Relaxed structures: Cu2InGaO4

A uniaxial stress strained Cu2InGaO4 along [001]. Positive strain is tensile. Indices refer to the conventional cell of the ordered crystal (C2/m). On the hexagonal axes of the simpler crystal in which Ga and In aren't told apart, [001] is of the type <10-10>. The atoms and the rest of the lattice relaxed, so that the only stress is the imposed one.

Cu2InGaO4 (C2/m), -2% uniaxial strain along [001], relaxed in r2SCAN (our DFT code):
{"group": "C2/m", "cell": {"a": 11.647, "b": 3.149, "c": 5.356, "beta": 98.26}, "sites": [["Cu", "4i", 0.2488, 0, 0.2193], ["Ga", "2b", 0, 0.5, 0], ["In", "2c", 0, 0, 0.5], ["O", "4i", 0.0894, 0, 0.1752], ["O", "4i", 0.0911, 0.5, 0.7194]]}

Cu2InGaO4 (C2/m), -2% uniaxial strain along [001], relaxed in PBEsol (VASP):
{"group": "C2/m", "cell": {"a": 11.646, "b": 3.153, "c": 5.367, "beta": 98.27}, "sites": [["Cu", "4i", 0.2487, 0, 0.2173], ["Ga", "2b", 0, 0.5, 0], ["In", "2c", 0, 0, 0.5], ["O", "4i", 0.0897, 0, 0.1752], ["O", "4i", 0.0917, 0.5, 0.7193]]}

Cu2InGaO4 (C2/m), -1% uniaxial strain along [001], relaxed in r2SCAN (our DFT code):
{"group": "C2/m", "cell": {"a": 11.631, "b": 3.138, "c": 5.41, "beta": 98.38}, "sites": [["Cu", "4i", 0.2488, 0, 0.2187], ["Ga", "2b", 0, 0.5, 0], ["In", "2c", 0, 0, 0.5], ["O", "4i", 0.0892, 0, 0.1757], ["O", "4i", 0.091, 0.5, 0.72]]}

Cu2InGaO4 (C2/m), -1% uniaxial strain along [001], relaxed in PBEsol (VASP):
{"group": "C2/m", "cell": {"a": 11.63, "b": 3.141, "c": 5.421, "beta": 98.41}, "sites": [["Cu", "4i", 0.2487, 0, 0.2164], ["Ga", "2b", 0, 0.5, 0], ["In", "2c", 0, 0, 0.5], ["O", "4i", 0.0894, 0, 0.1758], ["O", "4i", 0.0915, 0.5, 0.7201]]}

Cu2InGaO4 (C2/m), +1% uniaxial strain along [001], relaxed in r2SCAN (our DFT code):
{"group": "C2/m", "cell": {"a": 11.599, "b": 3.117, "c": 5.52, "beta": 98.66}, "sites": [["Cu", "4i", 0.2488, 0, 0.2176], ["Ga", "2b", 0, 0.5, 0], ["In", "2c", 0, 0, 0.5], ["O", "4i", 0.0887, 0, 0.1764], ["O", "4i", 0.0905, 0.5, 0.721]]}

Cu2InGaO4 (C2/m), +1% uniaxial strain along [001], relaxed in PBEsol (VASP):
{"group": "C2/m", "cell": {"a": 11.597, "b": 3.121, "c": 5.531, "beta": 98.68}, "sites": [["Cu", "4i", 0.2487, 0, 0.2151], ["Ga", "2b", 0, 0.5, 0], ["In", "2c", 0, 0, 0.5], ["O", "4i", 0.0889, 0, 0.1766], ["O", "4i", 0.091, 0.5, 0.7212]]}

Cu2InGaO4 (C2/m), +2% uniaxial strain along [001], relaxed in r2SCAN (our DFT code):
{"group": "C2/m", "cell": {"a": 11.583, "b": 3.108, "c": 5.574, "beta": 98.8}, "sites": [["Cu", "4i", 0.2488, 0, 0.2172], ["Ga", "2b", 0, 0.5, 0], ["In", "2c", 0, 0, 0.5], ["O", "4i", 0.0884, 0, 0.1764], ["O", "4i", 0.0903, 0.5, 0.7212]]}

Cu2InGaO4 (C2/m), +2% uniaxial strain along [001], relaxed in PBEsol (VASP):
{"group": "C2/m", "cell": {"a": 11.582, "b": 3.111, "c": 5.586, "beta": 98.88}, "sites": [["Cu", "4i", 0.2487, 0, 0.2142], ["Ga", "2b", 0, 0.5, 0], ["In", "2c", 0, 0, 0.5], ["O", "4i", 0.0887, 0, 0.1769], ["O", "4i", 0.0908, 0.5, 0.7217]]}

Cu2InGaO4 (C2/m), +2% uniaxial strain along [001], other dimensions held, relaxed in r2SCAN (our DFT code):
{"group": "C2/m", "cell": {"a": 11.62, "b": 3.127, "c": 5.574, "beta": 98.67}, "sites": [["Cu", "4i", 0.2488, 0, 0.2169], ["Ga", "2b", 0, 0.5, 0], ["In", "2c", 0, 0, 0.5], ["O", "4i", 0.0885, 0, 0.1761], ["O", "4i", 0.0902, 0.5, 0.7207]]}

Cu2InGaO4 (C2/m), +2% uniaxial strain along [001], other dimensions held, relaxed in PBEsol (VASP):
{"group": "C2/m", "cell": {"a": 11.619, "b": 3.131, "c": 5.586, "beta": 98.72}, "sites": [["Cu", "4i", 0.2487, 0, 0.214], ["Ga", "2b", 0, 0.5, 0], ["In", "2c", 0, 0, 0.5], ["O", "4i", 0.0887, 0, 0.1764], ["O", "4i", 0.0907, 0.5, 0.721]]}
